Relaxed structures: TiVSi4

One point defect at a time was put into TiVSi4: Si vacancy (next to 4 Si, 1 Ti and 3 V); Ti vacancy; V vacancy. The perfect cell has 36 atoms. Its lattice was held, and the atoms relaxed.

TiVSi4 (C2/m), relaxed in r2SCAN:
{"group": "C2/m", "cell": {"a": 13.206, "b": 3.46, "c": 7.086, "beta": 90.01}, "sites": [["Si", "4i", 0.0587, 0.5, 0.3699], ["Si", "4i", 0.0621, 0.5, 0.8799], ["Si", "4i", 0.2484, 0, 0.3736], ["Si", "4i", 0.2497, 0, 0.8755], ["Ti", "4i", 0.1025, 0, 0.6265], ["V", "4i", 0.107, 0, 0.1215]]}

TiVSi4 (C2/m), relaxed in r2SCAN+D3(BJ):
{"group": "C2/m", "cell": {"a": 13.046, "b": 3.441, "c": 7.054, "beta": 90.0}, "sites": [["Si", "4i", 0.0596, 0.5, 0.3701], ["Si", "4i", 0.0625, 0.5, 0.8795], ["Si", "4i", 0.2483, 0, 0.3737], ["Si", "4i", 0.2497, 0, 0.8755], ["Ti", "4i", 0.1019, 0, 0.6267], ["V", "4i", 0.1062, 0, 0.1214]]}

A neutral Si vacancy (next to 4 Si, 1 Ti and 3 V) in TiVSi4 (C2/m), 36-atom cell, relaxed in r2SCAN:
35
Lattice="0.0008 -3.4603 -7.0859 -6.603 5.1904 0.0008 6.603 5.1904 -0.0008" pbc="T T T"
Si 3.297 1.585 -6.345
Si -3.313 3.587 -6.299
Si -0.995 5.193 -6.277
Si -0.765 -1.715 -6.242
Si -3.316 0 -6.204
V -5.203 1.744 -6.217
Si -0.777 1.71 -6.245
V 1.407 3.448 -6.222
V 1.318 -0.004 -6.138
Si 0.775 1.732 -4.454
Si 3.293 3.409 -4.488
Ti -1.351 3.459 -4.454
Si 0.725 5.196 -4.522
Ti -1.348 0.003 -4.432
Si -3.32 1.737 -4.442
Si -5.858 3.452 -4.413
Si -3.326 5.236 -4.389
Ti -1.342 6.919 -4.446
Ti 1.313 3.47 -2.712
Ti 1.348 0.001 -2.626
Si -0.738 1.753 -2.606
Si -3.29 3.459 -2.644
Si 5.723 3.457 -2.592
Si 3.34 5.094 -2.588
Si -0.731 5.174 -2.615
Ti 1.347 6.913 -2.645
Si 3.345 1.846 -2.538
V -1.401 3.462 -0.864
Si -3.279 5.218 -0.867
V 5.274 5.261 -0.868
V -1.327 6.849 -0.862
Si 3.325 6.892 -0.883
Si 0.917 1.797 -0.846
Si 0.912 5.127 -0.847
Si 0.737 8.648 -0.831

A neutral Si vacancy (next to 4 Si, 1 Ti and 3 V) in TiVSi4 (C2/m), 36-atom cell, relaxed in PBEsol (doubtful: it relaxed to a cell whose proportions differ from the given one's by over 8%):
35
Lattice="-0.0012 -3.4525 -7.0753 -6.5385 5.1787 -0.0011 6.5385 5.1787 0.0011" pbc="T T T"
Si 3.265 1.562 -6.355
Si -3.279 3.595 -6.301
Si -0.979 5.183 -6.268
Si -0.781 -1.713 -6.229
Si -3.285 -0.001 -6.194
V -5.163 1.743 -6.21
Si -0.793 1.706 -6.23
V 1.382 3.438 -6.215
V 1.294 -0.005 -6.131
Si 3.255 3.392 -4.489
Ti -1.333 3.454 -4.452
Si 0.743 5.186 -4.509
Ti -1.332 0 -4.423
Si -3.289 1.734 -4.438
Si 0.786 1.727 -4.447
Si -5.779 3.444 -4.41
Si -3.296 5.232 -4.377
Ti -1.321 6.903 -4.44
Ti 1.289 3.462 -2.705
Ti 1.328 0.004 -2.62
Si -0.757 1.748 -2.609
Si 5.656 3.448 -2.585
Si -3.258 3.452 -2.642
Si 3.305 5.063 -2.568
Si -0.749 5.164 -2.615
Ti 1.328 6.894 -2.638
Si 3.31 1.865 -2.51
V -1.379 3.453 -0.863
Si -3.25 5.203 -0.866
V 5.232 5.246 -0.867
V -1.305 6.837 -0.858
Si 3.289 6.88 -0.882
Si 0.913 1.794 -0.847
Si 0.908 5.115 -0.847
Si 0.758 8.629 -0.835

A neutral Si vacancy (next to 4 Si, 1 Ti and 3 V) in TiVSi4 (C2/m), 36-atom cell, relaxed in r2SCAN+D3(BJ):
35
Lattice="0.0001 -3.4411 -7.0536 -6.5228 5.1617 0.0002 6.5228 5.1617 -0.0002" pbc="T T T"
Si 3.258 1.572 -6.32
Si -3.271 3.572 -6.275
Si -0.765 -1.706 -6.212
Si -3.278 0 -6.175
V -5.15 1.734 -6.189
Si -0.776 1.701 -6.214
V 1.379 3.429 -6.195
Si -0.981 5.165 -6.247
V 1.296 -0.004 -6.112
Si 3.25 3.388 -4.467
Si 0.728 5.167 -4.498
Ti -1.328 0.002 -4.412
Si -3.281 1.728 -4.422
Si 0.775 1.722 -4.433
Si -5.777 3.433 -4.394
Ti -1.331 3.44 -4.435
Si -3.287 5.208 -4.369
Ti -1.32 6.88 -4.426
Ti 1.291 3.451 -2.697
Ti 1.326 0.002 -2.614
Si -0.741 1.743 -2.597
Si -3.251 3.441 -2.633
Si 5.644 3.437 -2.58
Si -0.734 5.146 -2.605
Si 3.299 5.059 -2.569
Ti 1.325 6.874 -2.632
Si 3.304 1.842 -2.521
V -1.374 3.442 -0.86
Si -3.239 5.189 -0.864
V 5.219 5.23 -0.865
V -1.303 6.813 -0.858
Si 3.284 6.854 -0.879
Si 0.91 1.788 -0.844
Si 0.906 5.098 -0.844
Si 0.737 8.6 -0.831

A neutral Ti vacancy in TiVSi4 (C2/m), 36-atom cell, relaxed in r2SCAN:
35
Lattice="0.0008 -3.4603 -7.0859 -6.603 5.1904 0.0008 6.603 5.1904 -0.0008" pbc="T T T"
Si -0.776 -1.745 -6.275
Si -0.702 1.73 -6.251
Si -3.302 -0.002 -6.218
V 1.4 0.012 -6.193
V -5.23 1.741 -6.231
Si 3.311 1.729 -6.2
V 1.394 3.438 -6.245
Si -3.301 3.464 -6.189
Si -0.814 5.207 -6.209
Si -5.849 3.453 -4.459
Ti -1.354 3.455 -4.458
Ti -1.366 -0.006 -4.443
Si -3.335 1.726 -4.436
Si 0.832 1.853 -4.39
Si 3.205 3.461 -4.43
Si 0.825 5.087 -4.421
Si -3.322 5.193 -4.412
Ti -1.372 6.93 -4.419
Si 3.231 5.143 -2.651
Ti 1.34 0.012 -2.639
Si -0.727 1.765 -2.609
Si 3.233 1.778 -2.645
Si -3.277 3.459 -2.641
Si 5.814 3.462 -2.622
Si -0.724 5.154 -2.61
Ti 1.34 6.909 -2.634
Si 0.914 1.869 -0.922
Si 3.217 3.461 -0.897
Si 0.923 5.03 -0.948
Si -3.302 5.201 -0.878
V 5.172 5.167 -0.881
V -1.424 6.945 -0.861
Si 3.307 6.911 -0.893
V -1.401 3.462 -0.845
Si 0.791 8.657 -0.847

A neutral Ti vacancy in TiVSi4 (C2/m), 36-atom cell, relaxed in PBEsol (doubtful: it relaxed to a cell whose proportions differ from the given one's by over 8%):
35
Lattice="-0.0012 -3.4525 -7.0753 -6.5385 5.1787 -0.0011 6.5385 5.1787 0.0011" pbc="T T T"
Si -0.784 -1.743 -6.261
Si -3.27 -0.001 -6.212
V 1.374 0.016 -6.176
V -5.192 1.739 -6.224
Si -0.711 1.727 -6.238
Si 3.28 1.724 -6.19
V 1.368 3.426 -6.241
Si -3.269 3.456 -6.18
Si -0.816 5.195 -6.197
Si -5.769 3.445 -4.452
Ti -1.335 3.447 -4.453
Ti -1.348 -0.006 -4.439
Si -3.307 1.721 -4.43
Si 0.845 1.855 -4.372
Si 3.173 3.454 -4.427
Si 0.839 5.069 -4.405
Si -3.291 5.182 -4.405
Ti -1.351 6.914 -4.414
Ti 1.317 0.011 -2.633
Si -0.75 1.758 -2.608
Si 3.2 1.774 -2.643
Si -3.244 3.451 -2.639
Si 5.74 3.454 -2.618
Si -0.747 5.146 -2.608
Si 3.198 5.131 -2.649
Ti 1.317 6.894 -2.626
Si 0.923 5.012 -0.955
Si 0.914 1.872 -0.929
Si 3.19 3.453 -0.889
Si -3.272 5.19 -0.878
V 5.13 5.154 -0.88
V -1.403 6.931 -0.86
Si 3.274 6.894 -0.892
V -1.377 3.455 -0.844
Si 0.802 8.637 -0.847

A neutral Ti vacancy in TiVSi4 (C2/m), 36-atom cell, relaxed in r2SCAN+D3(BJ):
35
Lattice="0.0001 -3.4411 -7.0536 -6.5228 5.1617 0.0002 6.5228 5.1617 -0.0002" pbc="T T T"
Si -0.772 -1.735 -6.243
Si -3.264 -0.003 -6.191
V 1.371 0.014 -6.159
V -5.177 1.732 -6.205
Si -0.7 1.721 -6.22
Si 3.27 1.719 -6.172
Si -3.263 3.445 -6.161
V 1.365 3.418 -6.224
Si -0.806 5.177 -6.178
Ti -1.343 -0.005 -4.423
Si -3.298 1.716 -4.415
Si 0.836 1.848 -4.363
Si -5.767 3.433 -4.437
Ti -1.331 3.436 -4.438
Si 3.159 3.443 -4.41
Si 0.829 5.053 -4.394
Si -3.282 5.165 -4.39
Ti -1.348 6.891 -4.4
Ti 1.316 0.011 -2.626
Si -0.73 1.756 -2.6
Si 3.187 1.771 -2.635
Si -3.235 3.44 -2.63
Si 5.734 3.443 -2.611
Si -0.728 5.125 -2.6
Si 3.186 5.111 -2.641
Ti 1.315 6.871 -2.619
Si 0.909 1.864 -0.923
Si 3.176 3.441 -0.891
Si 0.916 4.998 -0.948
V 5.121 5.139 -0.876
Si -3.262 5.173 -0.875
V -1.396 6.906 -0.856
Si 3.268 6.871 -0.891
V -1.372 3.443 -0.841
Si 0.789 8.609 -0.845

A neutral V vacancy in TiVSi4 (C2/m), 36-atom cell, relaxed in r2SCAN:
35
Lattice="0.0008 -3.4603 -7.0859 -6.603 5.1904 0.0008 6.603 5.1904 -0.0008" pbc="T T T"
Si -0.897 -1.843 -6.296
Si -0.906 5.289 -6.293
Si -3.317 -0.007 -6.209
V 1.42 0.026 -6.207
V -5.218 1.728 -6.204
Si -0.788 1.74 -6.232
Si 3.414 1.732 -6.238
V 1.424 3.437 -6.23
Si -3.308 3.466 -6.199
Ti -1.339 -0.006 -4.462
Si -3.326 1.729 -4.459
Si -5.887 3.458 -4.476
Si 0.753 5.175 -4.505
Si 0.776 1.748 -4.44
Ti -1.333 3.466 -4.447
Si 3.272 3.456 -4.437
Si -3.329 5.194 -4.414
Ti -1.341 6.92 -4.41
Ti 1.34 -0.001 -2.658
Ti 1.366 6.908 -2.657
Si -0.824 1.666 -2.585
Si 3.311 1.732 -2.63
Si -3.275 3.461 -2.648
Ti 1.372 3.473 -2.636
Si 5.788 3.54 -2.576
Si -0.746 5.176 -2.62
Si 3.41 5.191 -2.635
Si 3.378 3.49 -0.881
Si -3.33 5.189 -0.875
V -1.401 6.917 -0.877
Si 3.38 6.893 -0.881
Si 0.769 1.734 -0.837
V -1.399 3.465 -0.842
Si 0.836 5.191 -0.85
Si 0.771 8.647 -0.842

A neutral V vacancy in TiVSi4 (C2/m), 36-atom cell, relaxed in PBEsol (doubtful: it relaxed to a cell whose proportions differ from the given one's by over 8%):
35
Lattice="-0.0012 -3.4525 -7.0753 -6.5385 5.1787 -0.0011 6.5385 5.1787 0.0011" pbc="T T T"
Si -0.901 -1.848 -6.292
Si -0.908 5.286 -6.286
Si -3.285 -0.008 -6.202
V 1.399 0.028 -6.197
V -5.178 1.725 -6.197
Si -0.801 1.737 -6.22
Si 3.376 1.727 -6.22
V 1.401 3.425 -6.223
Si -3.274 3.46 -6.191
Ti -1.32 -0.008 -4.461
Si -3.297 1.725 -4.454
Si -5.814 3.451 -4.468
Si 0.763 5.162 -4.494
Si 0.783 1.744 -4.432
Si 3.235 3.448 -4.429
Ti -1.312 3.459 -4.443
Si -3.299 5.182 -4.408
Ti -1.322 6.907 -4.399
Ti 1.32 -0.001 -2.652
Ti 1.345 6.892 -2.652
Si -0.84 1.653 -2.576
Si 3.278 1.728 -2.625
Si -3.241 3.452 -2.646
Ti 1.349 3.466 -2.629
Si 5.705 3.543 -2.563
Si -0.764 5.164 -2.617
Si 3.374 5.18 -2.637
Si 3.343 3.483 -0.88
Si -3.296 5.177 -0.875
Si 0.837 5.179 -0.851
V -1.376 6.905 -0.874
Si 3.346 6.877 -0.881
Si 0.785 1.73 -0.838
V -1.374 3.455 -0.84
Si 0.787 8.628 -0.844

A neutral V vacancy in TiVSi4 (C2/m), 36-atom cell, relaxed in r2SCAN+D3(BJ):
35
Lattice="0.0001 -3.4411 -7.0536 -6.5228 5.1617 0.0002 6.5228 5.1617 -0.0002" pbc="T T T"
Si -0.894 -1.839 -6.271
Si -0.9 5.265 -6.265
Si -3.277 -0.008 -6.182
V 1.393 0.026 -6.18
V -5.167 1.719 -6.178
Si -0.786 1.731 -6.201
Si 3.375 1.722 -6.208
Si -3.267 3.448 -6.171
V 1.395 3.417 -6.203
Si -5.808 3.439 -4.455
Si 0.753 5.147 -4.481
Ti -1.317 -0.008 -4.447
Si -3.286 1.719 -4.439
Si 0.774 1.737 -4.418
Ti -1.31 3.447 -4.428
Si 3.23 3.437 -4.416
Si -3.289 5.166 -4.394
Ti -1.319 6.883 -4.386
Ti 1.317 -0.001 -2.644
Si -0.829 1.65 -2.57
Si 3.271 1.723 -2.617
Si -3.233 3.441 -2.637
Ti 1.347 3.454 -2.622
Si 5.703 3.527 -2.559
Si -0.749 5.147 -2.609
Si 3.374 5.163 -2.623
Ti 1.342 6.871 -2.643
Si 3.341 3.474 -0.878
Si -3.29 5.16 -0.871
V -1.372 6.879 -0.872
Si 3.343 6.852 -0.878
Si 0.769 1.723 -0.836
V -1.372 3.446 -0.837
Si 0.829 5.162 -0.848
Si 0.771 8.6 -0.841
